Relaxed structures: WTiO4

Films of WTiO4 with (001) faces were cut to different thicknesses. Each has the bulk's composition, and bare surfaces. Indices refer to the conventional cell of the ordered crystal (P21). The in-plane lattice was held at the bulk's, and all atoms relaxed.

WTiO4 (P21), relaxed in PBEsol:
{"group": "P2_1", "cell": {"a": 4.866, "b": 4.77, "c": 5.211, "beta": 103.14}, "sites": [["O", "2a", 0.0577, 0.3201, 0.1122], ["O", "2a", 0.0674, 0.1851, 0.6134], ["O", "2a", 0.4206, 0.7436, 0.2295], ["O", "2a", 0.4296, 0.7474, 0.7272], ["Ti", "2a", 0.2766, 0.4467, 0.4532], ["W", "2a", 0.2966, 0.0571, 0.9548]]}

WTiO4 (P21), relaxed in r2SCAN+rVV10:
{"group": "P2_1", "cell": {"a": 4.861, "b": 4.746, "c": 5.25, "beta": 102.98}, "sites": [["O", "2a", 0.0557, 0.3145, 0.1176], ["O", "2a", 0.0679, 0.1909, 0.6175], ["O", "2a", 0.4186, 0.7433, 0.2302], ["O", "2a", 0.4294, 0.7463, 0.7244], ["Ti", "2a", 0.2725, 0.4481, 0.451], ["W", "2a", 0.301, 0.0568, 0.9559]]}

The (001) surface of WTiO4 (P21), 5.1 Å film, relaxed in r2SCAN:
12
Lattice="4.8752 0 0 0 4.7626 0 0 0 17.6145" pbc="T T F"
O 4.186 2.029 5.687
W 3.642 2.12 7.28
O 2.091 0.986 7.554
O 2.176 3.345 7.559
O 4.452 3.626 8.428
Ti 0.993 2.18 8.616
Ti 2.697 4.562 8.999
O 4.113 1.244 9.187
O 1.514 0.964 10.056
O 1.599 3.368 10.061
W 0.048 4.502 10.334
O 4.379 4.411 11.928

The (001) surface of WTiO4 (P21), 5.1 Å film, relaxed in PBEsol:
12
Lattice="4.8657 0 0 0 4.7714 0 0 0 17.6145" pbc="T T F"
O 4.07 2.06 5.707
W 3.521 2.141 7.303
O 1.927 1.037 7.531
O 2.007 3.345 7.508
O 4.339 3.511 8.621
Ti 0.979 2.219 8.797
Ti 2.704 4.605 8.818
O 4.21 1.126 8.993
O 1.675 0.959 10.107
O 1.756 3.423 10.083
W 0.162 4.527 10.312
O 4.478 4.446 11.907

The (001) surface of WTiO4 (P21), 5.1 Å film, relaxed in r2SCAN+rVV10:
12
Lattice="4.8605 0 0 0 4.7458 0 0 0 17.6145" pbc="T T F"
O 4.185 2.014 5.69
W 3.633 2.112 7.28
O 2.079 0.981 7.552
O 2.167 3.335 7.555
O 4.445 3.624 8.417
Ti 0.99 2.172 8.617
Ti 2.689 4.545 8.998
O 4.094 1.251 9.197
O 1.512 0.962 10.059
O 1.599 3.354 10.063
W 0.046 4.485 10.334
O 4.355 4.387 11.924

The (001) surface of WTiO4 (P21), 10.1 Å film, relaxed in r2SCAN:
24
Lattice="4.8752 0 0 0 4.7626 0 0 0 22.6875" pbc="T T F"
O 3.818 2.455 5.272
W 3.461 2.222 6.914
O 2.276 0.924 7.531
O 2.067 3.358 7.621
O 4.379 3.479 8.067
Ti 0.825 2.129 8.505
Ti 2.903 4.451 9.05
O 4.435 0.951 9.378
O 1.244 3.493 9.984
O 1.935 1.102 10.147
O 3.585 3.795 10.705
W 0.345 0.216 11.101
W 2.16 2.598 11.586
O 3.795 1.413 11.982
O 0.57 3.484 12.54
O 1.26 1.112 12.704
O 2.945 3.332 13.309
Ti 4.477 2.07 13.638
Ti 1.68 4.51 14.182
O 3.001 1.098 14.621
O 0.438 0.976 15.067
O 0.229 3.306 15.157
W 3.919 4.603 15.774
O 3.562 0.073 17.416

The (001) surface of WTiO4 (P21), 10.1 Å film, relaxed in PBEsol:
24
Lattice="4.8657 0 0 0 4.7714 0 0 0 22.6875" pbc="T T F"
O 3.802 2.44 5.322
W 3.448 2.21 6.969
O 2.244 0.918 7.569
O 2.045 3.365 7.612
O 4.356 3.476 8.121
Ti 0.834 2.137 8.545
Ti 2.879 4.449 9.053
O 4.416 0.947 9.378
O 1.247 3.513 9.998
O 1.921 1.115 10.161
O 3.569 3.832 10.738
W 0.325 0.228 11.096
W 2.175 2.614 11.591
O 3.797 1.446 11.949
O 0.579 3.501 12.527
O 1.253 1.127 12.689
O 2.95 3.332 13.309
Ti 4.486 2.063 13.634
Ti 1.666 4.523 14.143
O 3.009 1.09 14.567
O 0.454 0.979 15.076
O 0.256 3.303 15.118
W 3.918 4.595 15.719
O 3.564 0.054 17.365

The (001) surface of WTiO4 (P21), 10.1 Å film, relaxed in r2SCAN+rVV10:
24
Lattice="4.8605 0 0 0 4.7458 0 0 0 22.6875" pbc="T T F"
O 3.82 2.444 5.278
W 3.457 2.212 6.918
O 2.264 0.918 7.533
O 2.062 3.347 7.619
O 4.373 3.475 8.065
Ti 0.826 2.119 8.507
Ti 2.896 4.434 9.049
O 4.418 0.955 9.383
O 1.24 3.481 9.98
O 1.934 1.098 10.147
O 3.579 3.775 10.703
W 0.345 0.217 11.103
W 2.152 2.59 11.585
O 3.779 1.402 11.985
O 0.563 3.471 12.54
O 1.257 1.108 12.707
O 2.94 3.328 13.305
Ti 4.462 2.061 13.639
Ti 1.671 4.492 14.18
O 2.985 1.102 14.622
O 0.435 0.974 15.069
O 0.233 3.291 15.155
W 3.9 4.585 15.77
O 3.538 0.071 17.41

The (001) surface of WTiO4 (P21), 15.2 Å film, relaxed in r2SCAN:
36
Lattice="4.8752 0 0 0 4.7626 0 0 0 27.7605" pbc="T T F"
O 3.819 2.458 5.245
W 3.457 2.229 6.886
O 2.275 0.932 7.507
O 2.061 3.364 7.589
O 4.37 3.489 8.041
Ti 0.82 2.145 8.478
Ti 2.895 4.459 9.023
O 4.438 0.957 9.35
O 1.239 3.516 9.956
O 1.934 1.116 10.121
O 3.577 3.825 10.686
W 0.342 0.253 11.081
W 2.165 2.608 11.549
O 3.814 1.46 11.927
O 0.587 3.521 12.5
O 1.262 1.144 12.726
O 2.911 3.275 13.273
Ti 4.475 2.113 13.626
Ti 1.72 4.495 14.134
O 3.283 0.894 14.487
O 0.057 3.525 15.035
O 0.733 1.14 15.26
O 2.381 3.841 15.833
W 4.029 0.227 16.211
W 0.978 2.634 16.68
O 2.618 1.443 17.074
O 4.261 3.497 17.64
O 0.08 1.134 17.804
O 1.757 3.338 18.41
Ti 3.299 2.078 18.737
Ti 0.5 4.526 19.283
O 1.825 1.107 19.719
O 4.133 0.983 20.171
O 3.92 3.313 20.253
W 2.737 4.611 20.874
O 2.376 0.077 22.516

The (001) surface of WTiO4 (P21), 15.2 Å film, relaxed in PBEsol:
36
Lattice="4.8657 0 0 0 4.7714 0 0 0 27.7605" pbc="T T F"
O 3.809 2.437 5.319
W 3.45 2.21 6.966
O 2.249 0.918 7.571
O 2.043 3.366 7.606
O 4.35 3.481 8.121
Ti 0.833 2.15 8.543
Ti 2.875 4.452 9.053
O 4.422 0.949 9.375
O 1.242 3.535 9.994
O 1.923 1.126 10.158
O 3.563 3.865 10.748
W 0.324 0.263 11.1
W 2.184 2.623 11.576
O 3.823 1.492 11.924
O 0.595 3.535 12.511
O 1.267 1.159 12.723
O 2.907 3.267 13.299
Ti 4.487 2.117 13.644
Ti 1.696 4.503 14.116
O 3.275 0.881 14.461
O 0.05 3.545 15.037
O 0.722 1.15 15.249
O 2.36 3.877 15.837
W 3.999 0.237 16.185
W 0.993 2.648 16.66
O 2.619 1.479 17.012
O 4.259 3.511 17.603
O 0.075 1.149 17.767
O 1.761 3.335 18.385
Ti 3.308 2.067 18.708
Ti 0.483 4.536 19.217
O 1.833 1.095 19.639
O 4.14 0.98 20.155
O 3.933 3.304 20.19
W 2.733 4.596 20.794
O 2.374 0.052 22.441

The (001) surface of WTiO4 (P21), 15.2 Å film, relaxed in r2SCAN+rVV10:
36
Lattice="4.8605 0 0 0 4.7458 0 0 0 27.7605" pbc="T T F"
O 3.82 2.45 5.253
W 3.456 2.221 6.893
O 2.266 0.928 7.514
O 2.059 3.355 7.59
O 4.366 3.486 8.042
Ti 0.825 2.135 8.483
Ti 2.891 4.442 9.027
O 4.424 0.961 9.358
O 1.237 3.502 9.957
O 1.936 1.111 10.123
O 3.573 3.804 10.686
W 0.345 0.253 11.085
W 2.16 2.598 11.551
O 3.8 1.448 11.934
O 0.582 3.508 12.503
O 1.262 1.14 12.731
O 2.907 3.269 13.272
Ti 4.464 2.103 13.63
Ti 1.712 4.476 14.13
O 3.269 0.896 14.488
O 0.053 3.513 15.029
O 0.734 1.135 15.257
O 2.376 3.821 15.827
W 4.016 0.225 16.209
W 0.971 2.625 16.675
O 2.603 1.431 17.074
O 4.24 3.483 17.637
O 0.079 1.129 17.804
O 1.752 3.334 18.402
Ti 3.285 2.069 18.734
Ti 0.491 4.508 19.278
O 1.81 1.113 19.718
O 4.117 0.982 20.17
O 3.91 3.301 20.247
W 2.72 4.594 20.867
O 2.356 0.077 22.508
